Relaxed structures: CaLu2O4

One point defect at a time was put into CaLu2O4: O vacancy; Lu vacancy; Ca-on-Lu antisite. The perfect cell has 28 atoms. Its lattice was held, and the atoms relaxed.

CaLu2O4 (Fd-3m), relaxed in r2SCAN+rVV10:
{"group": "Fd-3m", "origin": 2, "cell": {"a": 9.398}, "sites": [["Ca", "8b", 0.125, 0.125, 0.625], ["Lu", "16c", 0, 0, 0], ["O", "32e", 0.0137, 0.0137, 0.2363]]}

A neutral O vacancy in CaLu2O4 (Fd-3m), 28-atom cell, relaxed in r2SCAN:
27
Lattice="4.713 -4.713 0 4.713 4.713 0 0 0 9.4259" pbc="T T T"
O 8.367 1.027 1.031
O 5.74 3.654 1.031
Lu 1.174 1.174 1.176
Lu 3.525 3.525 1.219
O 6.013 -1.316 1.326
O 3.397 1.3 1.326
Ca 7.065 2.352 2.351
O 1.295 1.295 3.407
O 3.4 3.4 3.41
Lu 5.88 -1.187 3.54
Lu 3.526 1.167 3.54
O 3.659 -1.054 3.661
O 5.758 1.045 3.662
Ca 4.702 4.702 4.747
O 5.76 -1.046 5.756
O 3.667 1.047 5.756
Lu 3.541 -1.172 5.88
Lu 5.895 1.182 5.893
O 3.409 -3.38 6.021
O 1.333 -1.304 6.021
Ca 2.331 2.331 7.043
O 3.421 -1.292 8.124
O 6.05 1.337 8.113
Lu 3.541 -3.494 8.239
Lu 1.219 -1.172 8.239
O 1.03 1.03 8.371
Ca 4.75 0.037 9.42

A neutral O vacancy in CaLu2O4 (Fd-3m), 28-atom cell, relaxed in PBEsol:
27
Lattice="4.6908 -4.6908 0 4.6908 4.6908 0 0 0 9.3816" pbc="T T T"
O 8.326 1.025 1.026
O 5.716 3.636 1.026
Lu 1.171 1.171 1.168
Lu 3.51 3.51 1.217
O 5.984 -1.305 1.316
O 3.385 1.294 1.316
Ca 7.031 2.34 2.34
O 1.287 1.287 3.392
O 3.386 3.386 3.396
Lu 5.852 -1.182 3.523
Lu 3.508 1.161 3.523
O 3.638 -1.052 3.641
O 5.733 1.042 3.644
Ca 4.679 4.679 4.727
O 5.734 -1.046 5.732
O 3.645 1.043 5.732
Lu 3.523 -1.168 5.85
Lu 5.865 1.174 5.868
O 3.394 -3.368 5.991
O 1.323 -1.297 5.991
Ca 2.322 2.322 7.011
O 3.406 -1.285 8.086
O 6.02 1.329 8.078
Lu 3.525 -3.475 8.199
Lu 1.216 -1.166 8.199
O 1.027 1.027 8.328
Ca 4.728 0.037 9.374

A neutral O vacancy in CaLu2O4 (Fd-3m), 28-atom cell, relaxed in r2SCAN+rVV10:
27
Lattice="4.6988 -4.6988 0 4.6988 4.6988 0 0 0 9.3976" pbc="T T T"
O 8.34 1.024 1.028
O 5.723 3.641 1.028
Lu 1.17 1.17 1.173
Lu 3.514 3.514 1.213
O 5.992 -1.311 1.32
O 3.387 1.294 1.32
Ca 7.044 2.346 2.344
O 1.29 1.29 3.398
O 3.391 3.391 3.4
Lu 5.863 -1.184 3.529
Lu 3.515 1.164 3.529
O 3.647 -1.052 3.649
O 5.742 1.043 3.65
Ca 4.688 4.688 4.732
O 5.745 -1.044 5.741
O 3.655 1.046 5.741
Lu 3.531 -1.167 5.863
Lu 5.877 1.179 5.875
O 3.4 -3.37 6.001
O 1.329 -1.298 6.001
Ca 2.328 2.328 7.026
O 3.411 -1.287 8.101
O 6.031 1.332 8.089
Lu 3.53 -3.485 8.214
Lu 1.214 -1.168 8.214
O 1.028 1.028 8.345
Ca 4.735 0.036 9.392

A neutral Lu vacancy in CaLu2O4 (Fd-3m), 28-atom cell, spin-polarized, relaxed in r2SCAN:
{"group": "P2/m", "cell": {"a": 6.665, "b": 6.665, "c": 9.426, "beta": 90.0}, "sites": [["Ca", "2m", 0.2515, 0, 0.6203], ["Ca", "2n", 0.2591, 0.5, 0.8669], ["Lu", "1d", 0.5, 0, 0], ["Lu", "1f", 0, 0.5, 0.5], ["Lu", "1h", 0.5, 0.5, 0.5], ["Lu", "4o", 0.244, 0.2459, 0.2496], ["O", "2m", 0.0404, 0, 0.2685], ["O", "2m", 0.4721, 0, 0.2378], ["O", "2n", 0.0263, 0.5, 0.264], ["O", "2n", 0.4686, 0.5, 0.2708], ["O", "4o", 0.2521, 0.282, 0.4873], ["O", "4o", 0.2926, 0.2486, 0.0198]]}

A neutral Lu vacancy in CaLu2O4 (Fd-3m), 28-atom cell, spin-polarized, relaxed in PBEsol:
{"group": "P2/m", "cell": {"a": 6.634, "b": 6.634, "c": 9.382, "beta": 90.0}, "sites": [["Ca", "2m", 0.252, 0, 0.6194], ["Ca", "2n", 0.2601, 0.5, 0.87], ["Lu", "1d", 0.5, 0, 0], ["Lu", "1f", 0, 0.5, 0.5], ["Lu", "1h", 0.5, 0.5, 0.5], ["Lu", "4o", 0.2433, 0.2461, 0.2482], ["O", "2m", 0.0402, 0, 0.2716], ["O", "2m", 0.4723, 0, 0.2384], ["O", "2n", 0.0247, 0.5, 0.2637], ["O", "2n", 0.4688, 0.5, 0.2703], ["O", "4o", 0.2521, 0.282, 0.4872], ["O", "4o", 0.2897, 0.2467, 0.0206]]}

A neutral Lu vacancy in CaLu2O4 (Fd-3m), 28-atom cell, spin-polarized, relaxed in r2SCAN+rVV10:
{"group": "P2/m", "cell": {"a": 6.645, "b": 6.645, "c": 9.398, "beta": 90.0}, "sites": [["Ca", "2m", 0.2523, 0, 0.6205], ["Ca", "2n", 0.2589, 0.5, 0.8667], ["Lu", "1d", 0.5, 0, 0], ["Lu", "1f", 0, 0.5, 0.5], ["Lu", "1h", 0.5, 0.5, 0.5], ["Lu", "4o", 0.2432, 0.2459, 0.2492], ["O", "2m", 0.0389, 0, 0.2672], ["O", "2m", 0.4715, 0, 0.2379], ["O", "2n", 0.0258, 0.5, 0.264], ["O", "2n", 0.4681, 0.5, 0.2705], ["O", "4o", 0.252, 0.2816, 0.4873], ["O", "4o", 0.2914, 0.2482, 0.0194]]}

A neutral Ca-on-Lu antisite in CaLu2O4 (Fd-3m), 28-atom cell, spin-polarized, relaxed in r2SCAN:
{"group": "P2/m", "cell": {"a": 6.665, "b": 6.665, "c": 9.426, "beta": 90.0}, "sites": [["Ca", "1a", 0, 0, 0], ["Ca", "2m", 0.2474, 0, 0.6228], ["Ca", "2n", 0.254, 0.5, 0.876], ["Lu", "1d", 0.5, 0, 0], ["Lu", "1f", 0, 0.5, 0.5], ["Lu", "1h", 0.5, 0.5, 0.5], ["Lu", "4o", 0.25, 0.2489, 0.2496], ["O", "2m", 0.0354, 0, 0.2483], ["O", "2m", 0.4749, 0, 0.2372], ["O", "2n", 0.0278, 0.5, 0.2636], ["O", "2n", 0.4726, 0.5, 0.2665], ["O", "4o", 0.2505, 0.2797, 0.4868], ["O", "4o", 0.2627, 0.2291, 0.0177]]}

A neutral Ca-on-Lu antisite in CaLu2O4 (Fd-3m), 28-atom cell, spin-polarized, relaxed in PBEsol:
{"group": "P2/m", "cell": {"a": 6.634, "b": 6.634, "c": 9.382, "beta": 90.0}, "sites": [["Ca", "1a", 0, 0, 0], ["Ca", "2m", 0.2474, 0, 0.623], ["Ca", "2n", 0.2539, 0.5, 0.8762], ["Lu", "1d", 0.5, 0, 0], ["Lu", "1f", 0, 0.5, 0.5], ["Lu", "1h", 0.5, 0.5, 0.5], ["Lu", "4o", 0.2499, 0.2489, 0.2494], ["O", "2m", 0.0346, 0, 0.2482], ["O", "2m", 0.4753, 0, 0.2375], ["O", "2n", 0.0272, 0.5, 0.2635], ["O", "2n", 0.4732, 0.5, 0.2663], ["O", "4o", 0.2504, 0.2792, 0.4871], ["O", "4o", 0.2621, 0.2294, 0.0174]]}

A neutral Ca-on-Lu antisite in CaLu2O4 (Fd-3m), 28-atom cell, spin-polarized, relaxed in r2SCAN+rVV10:
{"group": "P2/m", "cell": {"a": 6.645, "b": 6.645, "c": 9.398, "beta": 90.0}, "sites": [["Ca", "1a", 0, 0, 0], ["Ca", "2m", 0.2476, 0, 0.6228], ["Ca", "2n", 0.2538, 0.5, 0.8759], ["Lu", "1d", 0.5, 0, 0], ["Lu", "1f", 0, 0.5, 0.5], ["Lu", "1h", 0.5, 0.5, 0.5], ["Lu", "4o", 0.25, 0.2489, 0.2495], ["O", "2m", 0.035, 0, 0.2483], ["O", "2m", 0.475, 0, 0.2373], ["O", "2n", 0.0276, 0.5, 0.2635], ["O", "2n", 0.4727, 0.5, 0.2664], ["O", "4o", 0.2505, 0.2794, 0.4869], ["O", "4o", 0.2626, 0.2292, 0.0175]]}
